Relaxed structures: HfSnS4

In HfSnS4, one Sn atom in 4 was replaced by Al or Ga. All runs used one cell of 24 atoms, in which the atoms and the lattice relaxed.

Ga substituting for Sn in HfSnS4 (Imma), 1 in 4, relaxed in PBEsol (VASP):
{"group": "P2/m", "cell": {"a": 7.192, "b": 7.113, "c": 10.432, "beta": 90.83}, "sites": [["Ga", "1c", 0, 0, 0.5], ["Hf", "4o", 0.2403, 0.2478, 0.7441], ["S", "2m", 0.0024, 0, 0.2491], ["S", "2m", 0.4918, 0, 0.7534], ["S", "2n", 0.0058, 0.5, 0.2528], ["S", "2n", 0.4905, 0.5, 0.7485], ["S", "4o", 0.2395, 0.2417, 0.5015], ["S", "4o", 0.2495, 0.2483, 0.9933], ["Sn", "1b", 0, 0.5, 0], ["Sn", "1e", 0.5, 0.5, 0], ["Sn", "1g", 0.5, 0, 0.5]]}
